Trigonal Ru2PtNi2Si10 from first principles

This crystal was built from Ru2CoNi2Si10 (R3m; itself made from NiSi2 by substitution) by replacing Co by Pt.

Method
Structure relaxed by r2SCAN in the program VASP. Relaxed separately: PBEsol (VASP) and the machine-learned potential PET-OMat-S.

Computing times, on virtual CPUs of a shared Intel Xeon server
Method | k-points | One run
r2SCAN (VASP) | 10×10×10 | 6.9 min on 16 CPUs
PBEsol (VASP) | 10×10×10 | 3.1 min on 12 CPUs
SCAN (VASP) | 10×10×10 | 14 min on 12 CPUs
PET-OMat-S | n/a | under 1 s on 1 CPU
One run is the wall time to compute the 15-atom cell from scratch, at fixed geometry with those k-points, plus any analysis of its bands, orbitals and charges, which differs between methods.

The properties listed below are for a state with no moment on Ni. The density of states is a broadened average over interpolated bands, and can be 20% or more from the value at the Fermi level itself.

Structure
data_Ru2PtNi2Si10
_symmetry_space_group_name_H-M 'R3m'
_symmetry_Int_Tables_number 160
_cell_length_a 3.894
_cell_length_b 3.894
_cell_length_c 49.125
_cell_angle_alpha 90
_cell_angle_beta 90
_cell_angle_gamma 120
loop_
_atom_site_label
_atom_site_fract_x
_atom_site_fract_y
_atom_site_fract_z
Si1 0 0 0.6507
Si2 0 0 0.9531
Si3 0 0 0.2458
Si4 0 0 0.5471
Si5 0 0 0.8488
Si6 0 0 0.151
Si7 0 0 0.4485
Si8 0 0 0.7498
Si9 0 0 0.0519
Si10 0 0 0.3536
Pt1 0 0 0.5981
Ni1 0 0 0.1991
Ni2 0 0 0.401
Ru1 0 0 0.0022
Ru2 0 0 0.7995

Properties
Property | r2SCAN | PBEsol | PET-OMat-S
Formation energy (eV/atom) | −0.353 | −0.435 | −0.358
Volume per atom (Å³) | 14.33 | 14.32 | 14.72
Bulk modulus (GPa) | n/a | n/a | 148
Density of states within 0.4 eV of E_F (states/eV per atom) | 0.29 | 0.31 | n/a

It has no band gap in r2SCAN.

Stability
At 0 K, PET-OMat-S finds no imaginary vibration in a supercell of 60 atoms.